Relaxed structures: Hf3SnSe6Te2

In a sheet of Hf3SnSe6Te2, one Te atom in 6 (next to 3 Hf) was replaced by As or Br. All runs used one cell of 36 atoms, in which the atoms and the in-plane lattice relaxed.

A sheet of Hf3SnSe6Te2, relaxed in r2SCAN:
36
Lattice="11.4542 0 0 0 13.4981 0 0 0 16.4818" pbc="T T F"
Te 0 4.424 6.515
Te 3.818 4.424 6.515
Te 7.636 4.424 6.515
Te 0 11.391 6.599
Te 3.818 11.391 6.599
Te 7.636 11.391 6.599
Se 1.909 7.778 6.757
Se 5.727 7.778 6.757
Se 9.545 7.778 6.757
Se 1.909 1.121 6.96
Se 5.727 1.121 6.96
Se 9.545 1.121 6.96
Hf 0 6.721 8.287
Hf 3.818 6.721 8.287
Hf 7.636 6.721 8.287
Sn 1.909 10.061 8.314
Sn 5.727 10.061 8.314
Sn 9.545 10.061 8.314
Hf 1.909 3.355 8.414
Hf 5.727 3.355 8.414
Hf 9.545 3.355 8.414
Hf 0 0.105 8.577
Hf 3.818 0.105 8.577
Hf 7.636 0.105 8.577
Se 1.909 5.615 9.835
Se 5.727 5.615 9.835
Se 9.545 5.615 9.835
Se 0 8.929 9.866
Se 3.818 8.929 9.866
Se 7.636 8.929 9.866
Se 0 2.353 9.979
Se 3.818 2.353 9.979
Se 7.636 2.353 9.979
Se 1.909 12.387 9.964
Se 5.727 12.387 9.964
Se 9.545 12.387 9.964

A sheet of Hf3SnSe6Te2, relaxed in PBEsol:
36
Lattice="11.2491 0 0 0 13.3092 0 0 0 16.4818" pbc="T T F"
Te 0 4.343 6.495
Te 3.75 4.343 6.495
Te 7.499 4.343 6.495
Te 0 11.283 6.595
Te 3.75 11.283 6.595
Te 7.499 11.283 6.595
Se 1.875 7.648 6.725
Se 5.625 7.648 6.725
Se 9.374 7.648 6.725
Se 1.875 1.107 6.942
Se 5.625 1.107 6.942
Se 9.374 1.107 6.942
Hf 0 6.611 8.276
Hf 3.75 6.611 8.276
Hf 7.499 6.611 8.276
Sn 1.875 9.911 8.31
Sn 5.625 9.911 8.31
Sn 9.374 9.911 8.31
Hf 1.875 3.312 8.417
Hf 5.625 3.312 8.417
Hf 9.374 3.312 8.417
Hf 0 0.127 8.595
Hf 3.75 0.127 8.595
Hf 7.499 0.127 8.595
Se 1.875 5.535 9.853
Se 5.625 5.535 9.853
Se 9.374 5.535 9.853
Se 0 8.768 9.876
Se 3.75 8.768 9.876
Se 7.499 8.768 9.876
Se 0 2.342 10.004
Se 3.75 2.342 10.004
Se 7.499 2.342 10.004
Se 1.875 12.211 9.978
Se 5.625 12.211 9.978
Se 9.374 12.211 9.978

As substituting for Te (next to 3 Hf) in a sheet of Hf3SnSe6Te2, 1 in 6, relaxed in r2SCAN:
36
Lattice="11.4295 0 0 0 13.3966 0 0 0 16.4818" pbc="T T F"
Te 3.796 4.37 6.502
Te 7.633 4.37 6.502
Te 0 11.304 6.58
Te 3.8 11.296 6.6
Te 7.629 11.296 6.6
Se 1.901 7.729 6.715
Se 5.715 7.749 6.736
Se 9.529 7.729 6.715
As 0 4.37 6.77
Se 1.897 1.103 6.964
Se 5.715 1.096 6.967
Se 9.533 1.103 6.964
Hf 0 6.549 8.194
Hf 3.797 6.664 8.252
Hf 7.632 6.664 8.252
Sn 1.89 9.965 8.308
Sn 5.715 10.004 8.32
Sn 9.539 9.965 8.308
Hf 5.715 3.336 8.435
Hf 1.819 3.383 8.391
Hf 9.611 3.383 8.391
Hf 0 0.115 8.59
Hf 3.796 0.137 8.596
Hf 7.634 0.137 8.596
Se 1.933 5.625 9.848
Se 5.715 5.597 9.813
Se 9.497 5.625 9.848
Se 0 8.844 9.836
Se 3.816 8.876 9.855
Se 7.614 8.876 9.855
Se 0 2.301 10.038
Se 3.793 2.354 9.99
Se 7.636 2.354 9.99
Se 1.905 12.252 9.959
Se 5.715 12.274 9.963
Se 9.525 12.252 9.959

As substituting for Te (next to 3 Hf) in a sheet of Hf3SnSe6Te2, 1 in 6, relaxed in PBEsol:
36
Lattice="11.1914 0 0 0 13.2015 0 0 0 16.4818" pbc="T T F"
Te 3.711 4.272 6.488
Te 7.481 4.272 6.488
Te 0 11.223 6.571
Te 3.718 11.226 6.586
Te 7.473 11.226 6.586
As 0 4.26 6.738
Se 1.866 7.571 6.662
Se 5.596 7.59 6.685
Se 9.325 7.571 6.662
Se 1.852 1.107 6.939
Se 5.596 1.096 6.94
Se 9.34 1.107 6.939
Hf 0 6.441 8.167
Hf 3.721 6.552 8.237
Hf 7.471 6.552 8.237
Sn 1.853 9.801 8.291
Sn 5.596 9.843 8.299
Sn 9.339 9.801 8.291
Hf 1.795 3.328 8.425
Hf 5.596 3.299 8.442
Hf 9.396 3.328 8.425
Hf 0 0.134 8.624
Hf 3.718 0.158 8.623
Hf 7.473 0.158 8.623
Se 5.596 5.515 9.842
Se 0 8.636 9.833
Se 1.884 5.545 9.87
Se 9.307 5.545 9.87
Se 3.736 8.691 9.861
Se 7.456 8.691 9.861
Se 3.714 2.353 10.031
Se 7.477 2.353 10.031
Se 1.867 12.086 9.98
Se 5.596 12.119 9.985
Se 9.324 12.086 9.98
Se 0 2.292 10.082

Br substituting for Te (next to 3 Hf) in a sheet of Hf3SnSe6Te2, 1 in 6, relaxed in r2SCAN:
36
Lattice="11.4985 0 0 0 13.5188 0 0 0 16.4818" pbc="T T F"
Te 3.789 4.426 6.523
Te 7.71 4.426 6.523
Te 3.799 11.41 6.532
Te 7.7 11.41 6.532
Te 0 11.395 6.618
Se 5.749 7.733 6.737
Br 0 4.449 6.832
Se 1.877 7.739 6.793
Se 9.621 7.739 6.793
Se 5.749 1.133 6.906
Se 1.893 1.176 6.943
Se 9.605 1.176 6.943
Sn 5.749 10.064 8.181
Hf 3.825 6.727 8.307
Hf 7.673 6.727 8.307
Sn 1.929 10.1 8.298
Sn 9.569 10.1 8.298
Hf 5.749 3.362 8.353
Hf 0 6.867 8.445
Hf 3.849 0.059 8.502
Hf 7.649 0.059 8.502
Hf 1.99 3.311 8.475
Hf 9.508 3.311 8.475
Hf 0 0.115 8.57
Se 5.749 5.597 9.823
Se 3.86 8.955 9.822
Se 7.639 8.955 9.822
Se 1.917 5.603 9.851
Se 9.581 5.603 9.851
Se 0 8.969 9.945
Se 1.931 12.446 9.939
Se 5.749 12.444 9.917
Se 9.567 12.446 9.939
Se 3.861 2.331 9.963
Se 7.637 2.331 9.963
Se 0 2.365 9.979

Br substituting for Te (next to 3 Hf) in a sheet of Hf3SnSe6Te2, 1 in 6, relaxed in PBEsol:
36
Lattice="11.2066 0 0 0 13.4089 0 0 0 16.4818" pbc="T T F"
Te 3.701 4.387 6.508
Te 7.506 4.387 6.508
Te 3.594 11.397 6.483
Te 7.612 11.397 6.483
Te 0 11.342 6.624
Se 5.603 7.596 6.686
Br 0 4.431 6.83
Se 1.827 7.667 6.802
Se 9.379 7.667 6.802
Se 5.603 1.143 6.855
Se 1.833 1.198 6.898
Se 9.373 1.198 6.898
Sn 5.603 9.959 8.058
Hf 3.727 6.65 8.321
Hf 7.48 6.65 8.321
Hf 5.603 3.331 8.366
Sn 1.87 9.988 8.391
Sn 9.336 9.988 8.391
Hf 3.753 0.096 8.48
Hf 7.454 0.096 8.48
Hf 1.933 3.296 8.467
Hf 9.274 3.296 8.467
Hf 0 6.786 8.468
Hf 0 0.17 8.567
Se 3.832 8.852 9.825
Se 7.374 8.852 9.825
Se 1.876 5.53 9.89
Se 5.603 5.523 9.86
Se 9.33 5.53 9.89
Se 5.603 12.313 9.862
Se 1.883 12.368 9.94
Se 9.324 12.368 9.94
Se 3.762 2.306 9.982
Se 7.445 2.306 9.982
Se 0 2.358 10.013
Se 0 8.825 10.038
